Relaxed structures: ZrTi3V2Si6

One point defect at a time was put into ZrTi3V2Si6: Si vacancy (next to 4 Si and 8 Ti); Ti vacancy (next to 8 Si, 2 Ti and 2 V); N interstitial. The perfect cell has 24 atoms. Its lattice was held, and the atoms relaxed.

ZrTi3V2Si6 (Pm), relaxed in r2SCAN:
{"group": "Pm", "cell": {"a": 4.217, "b": 3.851, "c": 10.65, "beta": 90.16}, "sites": [["Si", "1b", 0.0472, 0.5, 0.1775], ["Si", "1b", 0.059, 0.5, 0.5119], ["Si", "1b", 0.0847, 0.5, 0.8143], ["Si", "1b", 0.5451, 0.5, 0.9858], ["Si", "1b", 0.5497, 0.5, 0.3407], ["Si", "1b", 0.5777, 0.5, 0.6686], ["Ti", "1a", 0.0434, 0, 0.3427], ["Ti", "1a", 0.5422, 0, 0.1761], ["Ti", "1a", 0.5424, 0, 0.509], ["V", "1a", 0.0388, 0, 0.6698], ["V", "1a", 0.5386, 0, 0.8125], ["Zr", "1a", 0.0403, 0, 0.9911]]}

ZrTi3V2Si6 (Pm), relaxed in PBEsol:
{"group": "Pm", "cell": {"a": 4.199, "b": 3.831, "c": 10.569, "beta": 90.11}, "sites": [["Si", "1b", 0.0485, 0.5, 0.1771], ["Si", "1b", 0.0592, 0.5, 0.5112], ["Si", "1b", 0.0787, 0.5, 0.815], ["Si", "1b", 0.5475, 0.5, 0.9866], ["Si", "1b", 0.5508, 0.5, 0.3405], ["Si", "1b", 0.5742, 0.5, 0.6684], ["Ti", "1a", 0.0439, 0, 0.3425], ["Ti", "1a", 0.5428, 0, 0.5086], ["Ti", "1a", 0.5431, 0, 0.1756], ["V", "1a", 0.0392, 0, 0.6692], ["V", "1a", 0.5394, 0, 0.8135], ["Zr", "1a", 0.0416, 0, 0.9917]]}

A neutral Si vacancy (next to 4 Si and 8 Ti) in ZrTi3V2Si6 (Pm), 24-atom cell, relaxed in r2SCAN:
23
Lattice="-4.2173 3.8513 -0.006 4.2173 3.8513 0.006 -0.0151 3.8513 -10.6503" pbc="T T T"
Zr -4.036 7.679 -10.575
Zr 0.182 7.726 -10.569
Si -1.89 5.777 -10.343
Si 0.252 5.777 -8.694
Si 0.292 9.628 -8.665
V 2.293 7.629 -8.637
V -1.925 7.776 -8.643
V 0.187 3.857 -7.139
Si -1.843 5.777 -7.122
Si 2.344 5.777 -7.064
V 0.187 7.697 -7.139
Si -4.002 5.777 -5.471
Si 0.222 5.777 -5.452
Ti -1.916 3.831 -5.419
Ti -1.916 7.723 -5.419
Ti 0.194 3.846 -3.644
Si -1.912 5.777 -3.586
Ti 0.194 7.707 -3.644
Si 0.449 1.926 -1.878
Ti -1.914 3.561 -1.919
Ti 2.303 4.141 -1.913
Si -0.06 5.777 -1.898
Si -1.93 5.777 -0.011

A neutral Si vacancy (next to 4 Si and 8 Ti) in ZrTi3V2Si6 (Pm), 24-atom cell, relaxed in PBEsol:
23
Lattice="-4.1992 3.8309 -0.0041 4.1992 3.8309 0.0041 -0.0105 3.8309 -10.5686" pbc="T T T"
Si -1.916 9.577 -10.559
Zr -4.006 7.647 -10.502
Zr 0.193 7.677 -10.498
Si -1.883 5.746 -10.298
Si 0.24 5.746 -8.629
V 2.294 7.602 -8.575
V -1.905 7.721 -8.579
Si 0.246 9.577 -8.61
V 0.196 3.836 -7.075
Si -1.859 5.746 -7.053
V 0.196 7.657 -7.075
Si 2.324 5.746 -7.016
Ti -1.9 3.794 -5.362
Si -3.975 5.746 -5.414
Si 0.207 5.746 -5.398
Ti -1.9 7.698 -5.362
Ti 0.2 3.826 -3.613
Si -1.896 5.746 -3.567
Ti 0.2 7.667 -3.613
Si 0.437 1.915 -1.865
Ti -1.898 3.556 -1.916
Ti 2.301 4.106 -1.912
Si -0.034 5.746 -1.88

A neutral Ti vacancy (next to 8 Si, 2 Ti and 2 V) in ZrTi3V2Si6 (Pm), 24-atom cell, relaxed in r2SCAN:
23
Lattice="-4.2173 3.8513 -0.006 4.2173 3.8513 0.006 -0.0151 3.8513 -10.6503" pbc="T T T"
Zr -4.029 7.703 -10.568
Zr 0.206 7.703 -10.562
Si -1.91 5.774 -10.486
Si -1.91 9.631 -10.486
Si 0.218 5.777 -8.674
V -1.908 7.703 -8.666
Si 0.218 9.628 -8.674
V 2.309 7.703 -8.594
V 0.253 3.851 -7.133
V 0.148 7.703 -7.133
Si 2.319 5.693 -7.014
Si -1.898 5.861 -7.02
Si -4.01 5.776 -5.476
Si 0.208 5.777 -5.47
Ti -1.903 3.851 -5.438
Ti 0.297 3.851 -3.692
Si -1.898 5.785 -3.664
Si 2.32 5.768 -3.658
Ti 0.124 7.703 -3.69
Si 0.209 1.926 -1.921
Ti -1.897 3.851 -1.888
Ti 2.319 3.851 -1.87
Si 0.209 5.777 -1.921

A neutral Ti vacancy (next to 8 Si, 2 Ti and 2 V) in ZrTi3V2Si6 (Pm), 24-atom cell, relaxed in PBEsol:
23
Lattice="-4.1992 3.8309 -0.0041 4.1992 3.8309 0.0041 -0.0105 3.8309 -10.5686" pbc="T T T"
Zr -4.005 7.662 -10.488
Zr 0.213 7.662 -10.484
Si -1.896 5.743 -10.419
Si -1.896 9.58 -10.419
Si 0.212 5.746 -8.609
V -1.894 7.662 -8.613
Si 0.212 9.577 -8.609
V 2.304 7.662 -8.535
V 0.259 3.831 -7.071
V 0.152 7.662 -7.071
Si 2.309 5.654 -6.954
Si -1.89 5.839 -6.959
Ti -1.891 3.831 -5.393
Si -3.991 5.746 -5.423
Si 0.208 5.747 -5.419
Ti 0.295 3.831 -3.661
Ti 0.128 7.662 -3.66
Si 2.311 5.731 -3.64
Si -1.888 5.761 -3.644
Si 0.21 1.916 -1.902
Ti -1.887 3.831 -1.869
Ti 2.312 3.831 -1.851
Si 0.21 5.746 -1.902

A neutral N interstitial in ZrTi3V2Si6 (Pm), 24-atom cell, relaxed in r2SCAN:
25
Lattice="-4.2173 3.8513 -0.006 4.2173 3.8513 0.006 -0.0151 3.8513 -10.6503" pbc="T T T"
Si -1.986 5.777 -10.609
Zr 0.212 7.614 -10.487
Zr -4.005 7.791 -10.493
Si -1.745 9.628 -10.09
Si 0.511 9.628 -8.671
V -1.9 7.614 -8.594
V 2.317 7.791 -8.588
Si 0.396 5.777 -8.503
Si 2.576 5.777 -7.156
V 0.212 3.82 -7.07
V 0.212 7.734 -7.07
Si -1.774 5.777 -7.002
Ti -1.902 3.756 -5.422
Si -3.889 5.777 -5.415
Si 0.236 5.777 -5.44
Ti -1.902 7.798 -5.422
Si -1.875 5.777 -3.797
Ti 0.191 3.853 -3.652
Ti 0.191 7.701 -3.652
Si 2.19 5.777 -3.555
Si -0.108 1.926 -1.936
Ti 2.314 3.615 -1.853
Ti -1.903 4.088 -1.859
Si 0.435 5.777 -1.78
N 1.364 1.926 -0.854

A neutral N interstitial in ZrTi3V2Si6 (Pm), 24-atom cell, relaxed in PBEsol:
25
Lattice="-4.1992 3.8309 -0.0041 4.1992 3.8309 0.0041 -0.0105 3.8309 -10.5686" pbc="T T T"
Si -1.962 5.746 -10.522
Zr 0.229 7.557 -10.419
Zr -3.971 7.766 -10.423
Si -1.7 9.577 -10.018
Si 0.508 9.577 -8.615
V -1.882 7.572 -8.531
V 2.318 7.752 -8.527
Si 0.351 5.746 -8.446
Si 2.546 5.746 -7.101
V 0.222 3.792 -7.011
V 0.222 7.701 -7.011
Si -1.779 5.746 -6.938
Ti -1.887 3.746 -5.373
Si 0.253 5.746 -5.408
Ti -1.887 7.747 -5.373
Si -3.91 5.746 -5.348
Si -1.886 5.746 -3.753
Ti 0.2 3.853 -3.624
Ti 0.2 7.639 -3.624
Si 2.185 5.746 -3.534
Si -0.104 1.915 -1.945
Ti 2.313 3.601 -1.833
Ti -1.886 4.061 -1.837
Si 0.412 5.746 -1.757
N 1.366 1.915 -0.854
